Relaxed structures: NiCo2Ge2

One point defect at a time was put into NiCo2Ge2: Co vacancy (next to 3 Co, 6 Ge and 2 Ni); B interstitial. The perfect cell has 30 atoms. Its lattice was held, and the atoms relaxed.

A neutral Co vacancy (next to 3 Co, 6 Ge and 2 Ni) in NiCo2Ge2 (P3m1), 30-atom cell, relaxed in LDA (GPAW):
{"group": "P31m", "cell": {"a": 6.632, "c": 9.582}, "sites": [["Co", "1a", 0, 0, 0.6258], ["Co", "2b", "1/3", "2/3", 0.1254], ["Co", "2b", "1/3", "2/3", 0.6256], ["Co", "3c", 0, 0.3321, 0.7566], ["Co", "3c", 0, 0.3407, 0.2505], ["Ge", "3c", 0, 0.3326, 0.5006], ["Ge", "3c", 0, 0.3358, 0.0026], ["Ge", "3c", 0, 0.6662, 0.7385], ["Ge", "3c", 0, 0.6764, 0.2419], ["Ni", "1a", 0, 0, 0.377], ["Ni", "1a", 0, 0, 0.8838], ["Ni", "2b", "1/3", "2/3", 0.3783], ["Ni", "2b", "1/3", "2/3", 0.8784]]}

A neutral B interstitial in NiCo2Ge2 (P3m1), 30-atom cell, relaxed in LDA (GPAW):
31
Lattice="0 6.6325 0 -5.7439 3.3162 0 0 0 9.5816" pbc="T T T"
Ge -1.902 5.534 0.01
Co -5.636 3.378 0.854
Co -1.902 3.301 1.139
Co -3.836 6.651 1.139
Ge -3.544 4.586 2.131
Ge -0.011 3.996 2.274
Ge -2.289 7.941 2.274
Co -1.411 5.818 2.483
Co -0.052 1.613 2.662
Co -4.373 9.097 2.662
Ni -1.943 3.327 3.545
Ni -3.834 6.603 3.545
B -0.104 6.573 3.861
Ni -4.095 4.268 4.527
Ge -0.198 2.373 4.843
Ge -1.972 5.494 4.756
Ge -3.788 8.59 4.843
Co -0.165 6.537 5.833
Co -2.063 3.314 5.948
Co -3.905 6.505 5.948
Ge -0.092 4.368 7.029
Ge -2.006 7.685 7.029
Ge -3.925 4.366 7.063
Co -0.11 2.16 7.191
Co -3.929 8.773 7.191
Co -1.987 5.485 7.252
Ni -0.055 6.601 8.24
Ni -2.01 3.274 8.367
Ni -3.913 6.571 8.367
Ge -0.047 2.238 9.57
Ge -3.829 8.789 9.57
